HfTaV2C4 (C2/m)

The starting structure is that of TaC (Fm-3m), with 1/2 of the Ta replaced by V and 1/4 of the Ta replaced by Hf in one ordered arrangement.

Method
r2SCAN: meta-GGA DFT (VASP), gave the structure
PBEsol: plane-wave DFT (VASP), relaxed for itself
PET-MAD-S 1.6: machine-learned potential, relaxed for itself

Computing times, on virtual CPUs of a shared Intel Xeon server
Method | k-points | One run
r2SCAN (VASP) | 13×13×7 | not given
r2SCAN (GPAW) | 13×13×7 | 8.1 min on 8 CPUs
PBEsol (VASP) | 13×13×7 | not given
PET-MAD-S 1.6 | n/a | under 1 s on 1 CPU
PBEsol+DMFT (w2dynamics) | 12×12×6 | not given
One run is the wall time to compute the 8-atom cell from scratch, at fixed geometry with those k-points, plus any analysis of its bands, orbitals and charges, which differs between methods. DMFT's k-points and times are for primitive cells, which can have fewer atoms, and one run covers its bands and all the iterations of its loop.

The formation energy's elemental references include diamond-cubic C. The density of states is a broadened average over interpolated bands, and can be 20% or more from the value at the Fermi level itself. A review of the runs doubts the density of states, as the average over energy may be far from the value at the Fermi level itself, and can even change the other way.

Structure
The crystal is monoclinic (C2/m). Its primitive cell in extended XYZ format, in Å:
8
Lattice="5.0835 -1.545 0.0001 5.0835 1.545 0.0001 -0.9467 0 5.2759" pbc="T T T"
C 8.714 0 0.618
C 3.124 0 3.314
C 6.096 0 1.962
C 0.506 0 4.658
V 6.911 0 3.973
V 2.309 0 1.303
Hf -0.473 0 2.638
Ta 5.084 0 0

Stability
At 0 K, PET-MAD-S 1.6 finds no imaginary vibration in a supercell of 64 atoms.

Properties
Property | r2SCAN | PBEsol | PET-MAD-S 1.6
Formation energy (eV/atom) | −0.720 | −0.639 | −0.741
Volume per atom (Å³) | 10.36 | 10.16 | 10.29
Bulk modulus (GPa) | n/a | n/a | 240
Density of states at E_F (states/eV per atom) | 0.43 | 0.43 | n/a

It has no band gap in r2SCAN, and the states at the Fermi level are mainly V d. Dynamical mean-field theory (PBEsol+DMFT in w2dynamics; U = 4.9 eV and J = 0.64 eV on V d) describes the paramagnet at 600 K. Such results depend on U and J. The paramagnet is a Fermi liquid. It has a mass enhancement of 1.2 and no large unscreened d moment.